Relaxed structures: TaRu2Al

Films of TaRu2Al with (110) faces were cut to different thicknesses. Each has the bulk's composition, and bare surfaces. The in-plane lattice was held at the bulk's, and all atoms relaxed.

The (110) surface of TaRu2Al (P4/mmm), 4.4 Å film, relaxed in PBE (VASP):
8
Lattice="6.0961 0 0 0 4.4073 0 0 0 15.2038" pbc="T T F"
Al 0 2.204 6.444
Ta 3.048 2.204 6.515
Ru 1.518 0 6.627
Ru 4.578 0 6.627
Ru 1.518 2.204 8.576
Ru 4.578 2.204 8.576
Ta 3.048 0 8.689
Al 0 0 8.76

The (110) surface of TaRu2Al (P4/mmm), 6.6 Å film, relaxed in PBE (VASP):
12
Lattice="6.0961 0 0 0 4.4073 0 0 0 17.4076" pbc="T T F"
Al 0 2.204 6.393
Ta 3.048 2.204 6.509
Ru 1.464 0 6.623
Ru 4.632 0 6.623
Al 0 0 8.704
Ta 3.048 0 8.704
Ru 1.515 2.204 8.704
Ru 4.581 2.204 8.704
Ru 1.464 0 10.785
Ru 4.632 0 10.785
Ta 3.048 2.204 10.898
Al 0 2.204 11.015

The (110) surface of TaRu2Al (P4/mmm), 8.8 Å film, relaxed in PBE (VASP):
16
Lattice="6.0961 0 0 0 4.4073 0 0 0 19.6114" pbc="T T F"
Al 0 2.204 6.416
Ta 3.048 2.204 6.477
Ru 1.472 0 6.64
Ru 4.624 0 6.64
Al 0 0 8.734
Ta 3.048 0 8.667
Ru 1.502 2.204 8.7
Ru 4.594 2.204 8.7
Ru 1.502 0 10.911
Ru 4.594 0 10.911
Al 0 2.204 10.877
Ta 3.048 2.204 10.944
Ru 1.472 2.204 12.971
Ru 4.624 2.204 12.971
Ta 3.048 0 13.134
Al 0 0 13.195
